Relaxed structures: WSSe

In a sheet of WSSe, every W atom was replaced by Nb, Mo or Sn. Each began in the structure of WSSe, and the atoms and the in-plane lattice relaxed within its symmetry.

A sheet of NbSSe, relaxed in PBEsol (Quantum ESPRESSO):
6
Lattice="5.8358 0 0 0 3.3608 0 0 0 16.4131" pbc="T T F"
Se 2.007 0 6.543
S 4.907 1.68 6.648
Nb 4.015 0 8.207
Nb 0.954 1.68 8.207
S 4.907 1.68 9.766
Se 2.007 0 9.87

A sheet of SnSSe, unstable to distortion according to a learned potential, relaxed in PBEsol (Quantum ESPRESSO):
6
Lattice="6.3135 0 0 0 3.6456 0 0 0 16.4269" pbc="T T F"
Se 2.16 0 6.494
S 5.321 1.823 6.617
Sn 4.292 0 8.213
Sn 1.081 1.823 8.213
S 5.321 1.823 9.81
Se 2.16 0 9.932

A sheet of SnSSe, held on the lattice of WSSe, relaxed in PBEsol (Quantum ESPRESSO):
6
Lattice="5.5488 0 0 0 3.2083 0 0 0 16.3959" pbc="T T F"
Se 1.902 0 6.149
S 4.669 1.604 6.401
Sn 3.754 0 8.198
Sn 0.977 1.604 8.198
S 4.669 1.604 9.995
Se 1.902 0 10.247
